Computed properties of Ca4Cd4Si3Ge (I4mm)

Ca4Cd4Si3Ge was modelled from CaMgGe (P4/nmm) by replacing Mg by Cd, then replacing 75% of the Ge by Si in an ordered pattern.

Method
Structure relaxed by r2SCAN in a DFT program. Relaxed separately: the hybrid HSE06 and PBEsol.

Computing times, on virtual CPUs of a shared Intel Xeon server
Method | k-points | One run
r2SCAN | 5×5×5 | 2 min on 1 CPU
PBEsol | 5×5×5 | 76 s on 1 CPU
r2SCAN+D3(BJ)-ATM | 5×5×5 | 92 s on 1 CPU
HSE06 | 5×5×5 | 82 s on 8 CPUs
One run is the wall time to compute the 12-atom cell from scratch, at fixed geometry with those k-points, plus any analysis of its bands, orbitals and charges, which differs between methods.

HSE06 tends to make a metal's bands too wide and its moments too large, so a GGA is often nearer to measurement. The density of states is a broadened average over interpolated bands, and can be 20% or more from the value at the Fermi level itself.

Structure
The crystal is tetragonal (I4mm). Its primitive cell in fractional coordinates:
a, b, c = 6.194, 6.194, 8.51 Å; α, β, γ = 111.34°, 111.34°, 90°
Cd 0.9997 0.9989 0.9986
Cd 0.4989 0.4997 0.9986
Cd 0.9997 0.4997 0.9986
Cd 0.4989 0.9989 0.9986
Ca 0.9182 0.9182 0.3363
Ca 0.4182 0.4182 0.3363
Ca 0.5813 0.0813 0.6625
Ca 0.0825 0.5825 0.6649
Si 0.1295 0.1295 0.759
Si 0.6295 0.6295 0.759
Si 0.3695 0.8695 0.239
Ge 0.8742 0.3742 0.2484

Properties
Formation energy (eV/atom): r2SCAN gives −0.408, HSE06 gives −0.361, PBEsol gives −0.390
Volume per atom (Å³): r2SCAN gives 23.33, HSE06 gives 23.56, PBEsol gives 22.59
Bulk modulus (GPa): PBEsol gives 56
Density of states within 0.4 eV of E_F (states/eV per atom): r2SCAN gives 0.18, HSE06 gives 0.14, PBEsol gives 0.26
Shear modulus (GPa): PBEsol gives 35
Debye temperature from elasticity (K): PBEsol gives 320

It has no band gap in r2SCAN. It has none in HSE06 either. With 7×7×7 k-points in place of 5×5×5, r2SCAN gives a density of states within 0.4 eV of E_F of 0.20 states/eV per atom.

Stability
At 0 K, r2SCAN finds no imaginary vibration at the zone centre.